Orthorhombic AgHg2BSe2S2 from first principles

This crystal was derived from AgHg2BS4 (Pmn21) by replacing 50% of the S by Se in an ordered pattern.

HSE06: hybrid DFT (our DFT code), gave the structure
r2SCAN: meta-GGA DFT (our DFT code), relaxed for itself
PET-MAD-S 1.6: machine-learned potential, relaxed for itself

Computing times, on virtual CPUs of a shared AMD EPYC server
Method | k-points | One run
HSE06 (our DFT code) | 3×3×3 | 1.7 min on 2 CPUs
r2SCAN (our DFT code) | 4×4×4 | 2.8 min on 1 CPU
mBJ (VASP) | 4×4×4 | not given
B3PW91 (VASP) | 2×2×2 | not given
PET-MAD-S 1.6 | n/a | under 1 s on 1 CPU
One run is the wall time to compute the 16-atom cell from scratch, at fixed geometry with those k-points, plus any analysis of its bands, orbitals and charges, which differs between methods. Semilocal runs correct the energies, forces and stresses of HSE06 (our DFT code) for a coarse k-mesh, and a single run's time leaves them out.

Spin-orbit coupling is left out of the properties listed below, though the crystal holds Hg. The formation energy's elemental references include the S8 molecule. The HSE06 k-mesh is coarse, which can put its gap about 0.05 eV off.

Property | HSE06 | r2SCAN | PET-MAD-S 1.6
Band gap (eV) | 1.21 | 0.63 | n/a
Formation energy (eV/atom) | −0.271 | −0.252 | −0.260
Volume per atom (Å³) | 22.45 | 22.44 | 22.45
Harmonic-mean electron mass (m_e) | n/a | 0.091 | n/a

In HSE06 the gap is direct. LDA in the program VASP disagrees on the band gap, giving 0.21 eV. BEEF-vdW typically makes a semiconductor's gap 0.9 eV too narrow. BEEF-vdW in the program VASP disagrees on the band gap, giving 0.23 eV.

At 0 K, HSE06 finds no imaginary vibration at the zone centre, though PET-MAD-S 1.6 finds a vibration that is very soft or unstable. Its HSE06 energy of mixing from AgHg2BS4 and AgHg2BSe4 in the Pmn21 structure is −6 meV/atom.

{"space_group": "Pmn21 (No. 31)", "abc_angstrom": [8.077, 6.786, 6.552], "angles": [90, 90, 90], "sites": [["B", "2a", 0, 0.1766, 0.5132], ["S", "2a", 0, 0.9157, 0.4008], ["S", "2a", 0, 0.1909, 0.8056], ["Se", "4b", 0.2146, 0.3152, 0.4104], ["Ag", "2a", 0, 0.8681, 0.0106], ["Hg", "4b", 0.2571, 0.3014, 0.0117]]}